Relaxed structures: Fe2CoB2

Hydrostatic pressure was applied to Fe2CoB2. The atoms and the lattice relaxed at each pressure.

Fe2CoB2 (Immm), at 5 GPa, spin-polarized, relaxed in PBEsol (VASP):
{"group": "Immm", "cell": {"a": 3.001, "b": 4.31, "c": 6.342}, "sites": [["B", "4g", 0, 0.2974, 0], ["Co", "2b", 0, 0.5, 0.5], ["Fe", "4i", 0, 0, 0.3031]]}

Fe2CoB2 (Immm), at 10 GPa, spin-polarized, relaxed in PBEsol (VASP):
{"group": "Immm", "cell": {"a": 2.992, "b": 4.283, "c": 6.296}, "sites": [["B", "4g", 0, 0.297, 0], ["Co", "2b", 0, 0.5, 0.5], ["Fe", "4i", 0, 0, 0.3028]]}

Fe2CoB2 (Immm), at 15 GPa, spin-polarized, relaxed in PBEsol (VASP):
{"group": "Immm", "cell": {"a": 2.985, "b": 4.258, "c": 6.253}, "sites": [["B", "4g", 0, 0.2967, 0], ["Co", "2b", 0, 0.5, 0.5], ["Fe", "4i", 0, 0, 0.3026]]}
